Relaxed structures: Cd3HgTe4

In Cd3HgTe4, one Hg atom in 4 was replaced by Ga, Ag or In. All runs used one cell of 32 atoms, in which the atoms and the lattice relaxed.

Ga substituting for Hg in Cd3HgTe4 (Amm2), 1 in 4, relaxed in r2SCAN:
{"group": "Cmm2", "cell": {"a": 9.374, "b": 18.51, "c": 13.004}, "sites": [["Cd", "2a", 0, 0, 0.9994], ["Cd", "2b", 0, 0.5, 0], ["Cd", "4e", 0, 0.2485, 0.5005], ["Cd", "8f", 0.248, 0.1245, 0.7494], ["Cd", "8f", 0.249, 0.1241, 0.2515], ["Ga", "2a", 0, 0, 0.5071], ["Hg", "2b", 0, 0.5, 0.499], ["Hg", "4e", 0, 0.2525, 0.0011], ["Te", "4c", 0.25, 0.25, 0.1273], ["Te", "4c", 0.25, 0.25, 0.6239], ["Te", "4d", 0.2461, 0, 0.619], ["Te", "4d", 0.2497, 0, 0.1241], ["Te", "4e", 0, 0.1189, 0.3803], ["Te", "4e", 0, 0.1254, 0.8745], ["Te", "4e", 0, 0.373, 0.3735], ["Te", "4e", 0, 0.3763, 0.8713]]}

Ga substituting for Hg in Cd3HgTe4 (Amm2), 1 in 4, relaxed in PBEsol:
{"group": "Cmm2", "cell": {"a": 9.269, "b": 18.341, "c": 12.875}, "sites": [["Cd", "2a", 0, 0, 0.9993], ["Cd", "2b", 0, 0.5, 0.9998], ["Cd", "4e", 0, 0.2485, 0.5009], ["Cd", "8f", 0.2479, 0.1244, 0.7494], ["Cd", "8f", 0.2486, 0.1241, 0.2513], ["Ga", "2a", 0, 0, 0.507], ["Hg", "2b", 0, 0.5, 0.4961], ["Hg", "4e", 0, 0.2524, 0.0011], ["Te", "4c", 0.25, 0.25, 0.1274], ["Te", "4c", 0.25, 0.25, 0.6244], ["Te", "4d", 0.2475, 0, 0.6197], ["Te", "4d", 0.2497, 0, 0.1242], ["Te", "4e", 0, 0.1195, 0.3802], ["Te", "4e", 0, 0.1255, 0.8749], ["Te", "4e", 0, 0.3726, 0.3733], ["Te", "4e", 0, 0.3763, 0.8715]]}

Ag substituting for Hg in Cd3HgTe4 (Amm2), 1 in 4, relaxed in r2SCAN:
{"group": "Cmm2", "cell": {"a": 9.255, "b": 18.517, "c": 13.075}, "sites": [["Ag", "2a", 0, 0, 0.4998], ["Cd", "2a", 0, 0, 0], ["Cd", "2b", 0, 0.5, 0.0007], ["Cd", "4e", 0, 0.2493, 0.4974], ["Cd", "8f", 0.2465, 0.1249, 0.2519], ["Cd", "8f", 0.2492, 0.3757, 0.7479], ["Hg", "2b", 0, 0.5, 0.5052], ["Hg", "4e", 0, 0.2498, 0.9996], ["Te", "4c", 0.25, 0.25, 0.1258], ["Te", "4c", 0.25, 0.25, 0.6243], ["Te", "4d", 0.2442, 0, 0.6234], ["Te", "4d", 0.2497, 0, 0.1257], ["Te", "4e", 0, 0.1229, 0.3777], ["Te", "4e", 0, 0.1246, 0.874], ["Te", "4e", 0, 0.3753, 0.8747], ["Te", "4e", 0, 0.3759, 0.375]]}

Ag substituting for Hg in Cd3HgTe4 (Amm2), 1 in 4, relaxed in PBEsol:
{"group": "Cmm2", "cell": {"a": 9.164, "b": 18.32, "c": 12.923}, "sites": [["Ag", "2a", 0, 0, 0.4999], ["Cd", "2a", 0, 0, 0], ["Cd", "2b", 0, 0.5, 0.0007], ["Cd", "4e", 0, 0.2492, 0.4974], ["Cd", "8f", 0.2463, 0.125, 0.2521], ["Cd", "8f", 0.2494, 0.376, 0.7478], ["Hg", "2b", 0, 0.5, 0.505], ["Hg", "4e", 0, 0.2499, 0.9996], ["Te", "4c", 0.25, 0.25, 0.1259], ["Te", "4c", 0.25, 0.25, 0.6243], ["Te", "4d", 0.2431, 0, 0.6226], ["Te", "4d", 0.2497, 0, 0.1258], ["Te", "4e", 0, 0.1222, 0.3786], ["Te", "4e", 0, 0.1246, 0.8739], ["Te", "4e", 0, 0.3754, 0.8745], ["Te", "4e", 0, 0.3758, 0.375]]}

In substituting for Hg in Cd3HgTe4 (Amm2), 1 in 4, relaxed in r2SCAN:
{"group": "Cmm2", "cell": {"a": 9.376, "b": 18.609, "c": 13.099}, "sites": [["Cd", "2a", 0, 0, 0.9996], ["Cd", "2b", 0, 0.5, 0.0002], ["Cd", "4e", 0, 0.2503, 0.5013], ["Cd", "8f", 0.2493, 0.3742, 0.7519], ["Cd", "8f", 0.2494, 0.375, 0.2485], ["Hg", "2b", 0, 0.5, 0.4922], ["Hg", "4e", 0, 0.2498, 0.0004], ["In", "2a", 0, 0, 0.5079], ["Te", "4c", 0.25, 0.25, 0.1253], ["Te", "4c", 0.25, 0.25, 0.6249], ["Te", "4d", 0.2404, 0.5, 0.6273], ["Te", "4d", 0.2496, 0, 0.1244], ["Te", "4e", 0, 0.1244, 0.874], ["Te", "4e", 0, 0.1254, 0.3741], ["Te", "4e", 0, 0.3731, 0.3723], ["Te", "4e", 0, 0.3751, 0.8752]]}

In substituting for Hg in Cd3HgTe4 (Amm2), 1 in 4, relaxed in PBEsol:
{"group": "Cmm2", "cell": {"a": 9.294, "b": 18.401, "c": 12.95}, "sites": [["Cd", "2a", 0, 0, 0.0005], ["Cd", "2b", 0, 0.5, 0.0004], ["Cd", "4e", 0, 0.2502, 0.5023], ["Cd", "8f", 0.2485, 0.3754, 0.2487], ["Cd", "8f", 0.2494, 0.1263, 0.7522], ["Hg", "2b", 0, 0.5, 0.4933], ["Hg", "4e", 0, 0.2507, 0.0003], ["In", "2a", 0, 0, 0.5053], ["Te", "4c", 0.25, 0.25, 0.1255], ["Te", "4c", 0.25, 0.25, 0.6248], ["Te", "4d", 0.2429, 0.5, 0.6271], ["Te", "4d", 0.2499, 0, 0.1241], ["Te", "4e", 0, 0.1245, 0.8746], ["Te", "4e", 0, 0.1256, 0.3733], ["Te", "4e", 0, 0.373, 0.3726], ["Te", "4e", 0, 0.3757, 0.8738]]}
